Relaxed structures: ScIrGa

In ScIrGa, one Ga atom in 8 was replaced by Zn, Ge or Pb. All runs used one cell of 24 atoms, in which the atoms and the lattice relaxed.

ScIrGa (Pnma), relaxed in PBEsol:
{"group": "Pnma", "cell": {"a": 6.303, "b": 4.238, "c": 7.476}, "sites": [["Ga", "4c", 0.1604, 0.25, 0.565], ["Ir", "4c", 0.2413, 0.75, 0.3887], ["Sc", "4c", 0.0222, 0.25, 0.1864]]}

ScIrGa (Pnma), relaxed in HSE06:
{"group": "Pnma", "cell": {"a": 6.349, "b": 4.272, "c": 7.507}, "sites": [["Ga", "4c", 0.156, 0.25, 0.562], ["Ir", "4c", 0.2406, 0.75, 0.3844], ["Sc", "4c", 0.0232, 0.25, 0.1823]]}

ScIrGa (Pnma), relaxed in HISS:
{"group": "Pnma", "cell": {"a": 6.323, "b": 4.271, "c": 7.471}, "sites": [["Ga", "4c", 0.1563, 0.25, 0.5613], ["Ir", "4c", 0.2391, 0.75, 0.3834], ["Sc", "4c", 0.0222, 0.25, 0.1829]]}

Zn substituting for Ga in ScIrGa (Pnma), 1 in 8, relaxed in r2SCAN:
24
Lattice="-6.3886 4.2336 0.0085 6.3886 4.2336 -0.0085 0.0101 -4.2336 -7.5183" pbc="T T T"
Zn -2.144 1.058 -7.022
Ga 4.177 1.058 -7.03
Ir -4.712 1.058 -6.672
Ir 1.648 1.058 -6.669
Sc -0.13 -1.079 -6.145
Sc -0.13 3.196 -6.145
Sc -3.331 3.134 -5.136
Sc 3.058 3.216 -5.145
Ir -1.5 1.058 -4.572
Ir 4.826 1.058 -4.61
Ga 0.991 5.292 -4.258
Ga 1.04 1.058 -4.246
Ga -0.997 -1.076 -3.275
Ga -0.997 3.192 -3.275
Ir -4.854 3.168 -2.907
Ir 1.534 3.183 -2.916
Sc -3.053 1.058 -2.382
Sc 3.341 1.058 -2.362
Sc 0.139 1.058 -1.378
Sc 0.141 5.292 -1.375
Ir -1.658 3.153 -0.86
Ir 4.731 3.198 -0.869
Ga -4.193 3.177 -0.482
Ga 2.196 3.174 -0.49

Zn substituting for Ga in ScIrGa (Pnma), 1 in 8, relaxed in PBEsol:
24
Lattice="-6.3129 4.2155 0.0079 6.3129 4.2155 -0.0079 0.0093 -4.2155 -7.4993" pbc="T T T"
Zn -2.107 1.054 -7.002
Ga 4.147 1.054 -7.011
Ir -4.667 1.054 -6.659
Ir 1.624 1.054 -6.661
Sc -0.134 -1.071 -6.113
Sc -0.134 3.179 -6.113
Sc -3.294 3.122 -5.141
Sc 3.019 3.201 -5.148
Ir -1.491 1.054 -4.557
Ir 4.76 1.054 -4.591
Ga 1.043 1.054 -4.239
Ga 0.992 5.269 -4.248
Ga -1.002 -1.069 -3.264
Ga -1.002 3.177 -3.264
Ir -4.789 3.155 -2.907
Ir 1.524 3.168 -2.914
Sc -3.014 1.054 -2.361
Sc 3.304 1.054 -2.339
Sc 0.141 1.054 -1.39
Sc 0.14 5.269 -1.387
Ir -1.63 3.142 -0.851
Ir 4.683 3.182 -0.859
Ga -4.158 3.164 -0.483
Ga 2.155 3.159 -0.491

Zn substituting for Ga in ScIrGa (Pnma), 1 in 8, relaxed in HSE06:
24
Lattice="-6.3562 4.2458 0.0104 6.3562 4.2458 -0.0104 0.0123 -4.2458 -7.5485" pbc="T T T"
Zn -2.127 1.061 -7.072
Ga 4.122 1.061 -7.082
Ir -4.681 1.061 -6.668
Ir 1.619 1.061 -6.659
Sc -0.138 -1.1 -6.188
Sc -0.138 3.222 -6.188
Sc -3.329 3.134 -5.134
Sc 3.027 3.235 -5.144
Ir 4.779 1.061 -4.66
Ir -1.487 1.061 -4.615
Ga 0.96 5.307 -4.256
Ga 1.029 1.061 -4.237
Ga -0.974 -1.083 -3.313
Ga -0.974 3.206 -3.313
Ir -4.823 3.175 -2.884
Ir 1.533 3.193 -2.895
Sc -3.027 1.061 -2.413
Sc 3.339 1.061 -2.385
Sc 0.153 1.061 -1.363
Sc 0.159 5.307 -1.37
Ir -1.64 3.152 -0.901
Ir 4.717 3.217 -0.912
Ga -4.155 3.18 -0.459
Ga 2.202 3.189 -0.47

Ge substituting for Ga in ScIrGa (Pnma), 1 in 8, relaxed in r2SCAN:
24
Lattice="-6.3777 4.273 -0.0069 6.3777 4.273 0.0069 -0.0083 -4.273 -7.4579" pbc="T T T"
Ge -2.194 1.068 -6.978
Ga 4.225 1.068 -6.963
Ir -4.689 1.068 -6.643
Ir 1.674 1.068 -6.635
Sc -0.137 -1.062 -6.064
Sc -0.137 3.199 -6.064
Sc -3.323 3.237 -5.122
Sc 3.055 3.173 -5.115
Ir -1.555 1.068 -4.587
Ir 4.873 1.068 -4.537
Ga 0.983 1.068 -4.219
Ga 1.035 5.341 -4.222
Ga -1.031 -1.047 -3.231
Ga -1.031 3.184 -3.231
Ir -4.858 3.209 -2.917
Ir 1.52 3.201 -2.91
Sc -3.044 1.068 -2.333
Sc 3.307 1.068 -2.349
Sc 0.123 1.068 -1.381
Sc 0.128 5.341 -1.391
Ir -1.668 3.222 -0.805
Ir 4.71 3.188 -0.798
Ga -4.222 3.193 -0.504
Ga 2.156 3.217 -0.497

Ge substituting for Ga in ScIrGa (Pnma), 1 in 8, relaxed in PBEsol:
24
Lattice="-6.2966 4.255 -0.0051 6.2966 4.255 0.0051 -0.0061 -4.255 -7.4449" pbc="T T T"
Ge -2.146 1.064 -6.967
Ga 4.184 1.064 -6.951
Ir -4.634 1.064 -6.634
Ir 1.641 1.064 -6.626
Sc -0.137 -1.06 -6.038
Sc -0.137 3.188 -6.038
Sc -3.284 3.224 -5.128
Sc 3.012 3.159 -5.123
Ir -1.546 1.064 -4.575
Ir 4.803 1.064 -4.526
Ga 0.985 1.064 -4.21
Ga 1.039 5.319 -4.215
Ga -1.032 -1.044 -3.226
Ga -1.032 3.171 -3.226
Ir -4.786 3.194 -2.914
Ir 1.511 3.188 -2.909
Sc -3.003 1.064 -2.313
Sc 3.271 1.064 -2.331
Sc 0.128 1.064 -1.393
Sc 0.132 5.319 -1.406
Ir -1.636 3.207 -0.8
Ir 4.661 3.175 -0.795
Ga -4.182 3.18 -0.501
Ga 2.115 3.203 -0.496

Ge substituting for Ga in ScIrGa (Pnma), 1 in 8, relaxed in HSE06:
24
Lattice="-6.336 4.2877 -0.0055 6.336 4.2877 0.0055 -0.0066 -4.2877 -7.477" pbc="T T T"
Ge -2.215 1.072 -7.021
Ga 4.209 1.072 -7.005
Ir -4.677 1.072 -6.625
Ir 1.677 1.072 -6.629
Sc -0.147 -1.049 -6.095
Sc -0.147 3.193 -6.095
Sc 3.027 3.175 -5.114
Sc -3.309 3.256 -5.119
Ir -1.567 1.072 -4.631
Ir 4.852 1.072 -4.583
Ga 0.954 1.072 -4.212
Ga 1.025 5.36 -4.203
Ga -1.009 -1.047 -3.261
Ga -1.009 3.191 -3.261
Ir -4.818 3.223 -2.894
Ir 1.518 3.208 -2.888
Sc 3.295 1.072 -2.378
Sc -3.011 1.072 -2.345
Sc 0.136 1.072 -1.374
Sc 0.131 5.36 -1.373
Ir -1.652 3.24 -0.834
Ir 4.683 3.192 -0.828
Ga -4.18 3.21 -0.481
Ga 2.156 3.221 -0.476

Pb substituting for Ga in ScIrGa (Pnma), 1 in 8, relaxed in r2SCAN:
24
Lattice="-6.4123 4.3013 0.0214 6.4123 4.3013 -0.0214 0.0257 -4.3013 -7.5603" pbc="T T T"
Ga 4.252 1.075 -7.082
Pb -2.153 1.075 -7.014
Ir -4.851 1.075 -6.698
Ir 1.694 1.075 -6.728
Sc -0.093 -1.11 -6.169
Sc -0.093 3.261 -6.169
Sc 3.069 3.188 -5.139
Sc -3.343 3.264 -5.118
Ir 4.886 1.075 -4.657
Ir -1.47 1.075 -4.448
Ga 1.058 1.075 -4.286
Ga 1.03 5.377 -4.263
Ga -0.985 -1.112 -3.29
Ga -0.985 3.263 -3.29
Ir 1.561 3.226 -2.953
Ir -4.851 3.226 -2.932
Sc 3.348 1.075 -2.447
Sc -3.051 1.075 -2.346
Sc 0.111 1.075 -1.455
Sc 0.186 5.377 -1.429
Ir -1.67 3.151 -0.895
Ir 4.742 3.301 -0.916
Ga -4.248 3.217 -0.489
Ga 2.164 3.235 -0.51

Pb substituting for Ga in ScIrGa (Pnma), 1 in 8, relaxed in PBEsol:
24
Lattice="-6.3228 4.2865 0.0243 6.3228 4.2865 -0.0243 0.0288 -4.2865 -7.5463" pbc="T T T"
Ga 4.223 1.072 -7.07
Pb -2.114 1.072 -7.002
Ir -4.803 1.072 -6.689
Ir 1.668 1.072 -6.723
Sc -0.097 -1.097 -6.135
Sc -0.097 3.24 -6.135
Sc 3.027 3.173 -5.15
Sc -3.296 3.256 -5.126
Ir 4.823 1.072 -4.647
Ir -1.471 1.072 -4.436
Ga 1.054 1.072 -4.283
Ga 1.046 5.358 -4.254
Ga -0.984 -1.107 -3.283
Ga -0.984 3.25 -3.283
Ir 1.554 3.212 -2.953
Ir -4.769 3.218 -2.929
Sc 3.31 1.072 -2.435
Sc -3.007 1.072 -2.316
Sc 0.118 1.072 -1.475
Sc 0.184 5.358 -1.443
Ir -1.637 3.142 -0.888
Ir 4.686 3.288 -0.912
Ga -4.207 3.212 -0.483
Ga 2.116 3.218 -0.507

Pb substituting for Ga in ScIrGa (Pnma), 1 in 8, relaxed in HSE06:
24
Lattice="-6.3674 4.3129 0.0065 6.3674 4.3129 -0.0065 0.0079 -4.3129 -7.58" pbc="T T T"
Ga 4.286 1.078 -7.126
Pb -2.262 1.078 -7.046
Ir -4.937 1.078 -6.699
Ir 1.736 1.078 -6.719
Sc -0.122 -1.039 -6.192
Sc -0.122 3.195 -6.192
Sc 3.035 3.19 -5.13
Sc -3.332 3.279 -5.123
Ir 4.859 1.078 -4.711
Ir -1.477 1.078 -4.499
Ga 1.044 1.078 -4.283
Ga 0.995 5.391 -4.233
Ga -0.971 -1.119 -3.32
Ga -0.971 3.275 -3.32
Ir -4.815 3.236 -2.921
Ir 1.552 3.233 -2.927
Sc 3.337 1.078 -2.472
Sc -3.018 1.078 -2.364
Sc 0.123 1.078 -1.481
Sc 0.172 5.391 -1.388
Ir -1.66 3.194 -0.921
Ir 4.707 3.276 -0.927
Ga -4.215 3.234 -0.48
Ga 2.152 3.236 -0.487

Pb substituting for Ga in ScIrGa (Pnma), 1 in 8, relaxed in HISS:
24
Lattice="-6.3268 4.316 0.001 6.3268 4.316 -0.001 0.0014 -4.316 -7.5443" pbc="T T T"
Ga 4.351 1.079 -7.096
Pb -2.31 1.079 -6.996
Ir -4.984 1.079 -6.681
Ir 1.793 1.079 -6.696
Sc -0.119 -0.988 -6.142
Sc -0.119 3.146 -6.142
Sc 3.026 3.186 -5.11
Sc -3.301 3.288 -5.109
Ir 4.848 1.079 -4.697
Ir -1.46 1.079 -4.463
Ga 1.062 1.079 -4.279
Ga 0.99 5.395 -4.202
Ga -0.979 -1.132 -3.304
Ga -0.979 3.29 -3.304
Ir -4.796 3.24 -2.914
Ir 1.531 3.234 -2.915
Sc 3.309 1.079 -2.452
Sc -3.012 1.079 -2.33
Sc 0.117 1.079 -1.534
Sc 0.147 5.395 -1.376
Ir -1.669 3.214 -0.911
Ir 4.658 3.26 -0.912
Ga -4.208 3.249 -0.481
Ga 2.119 3.225 -0.482
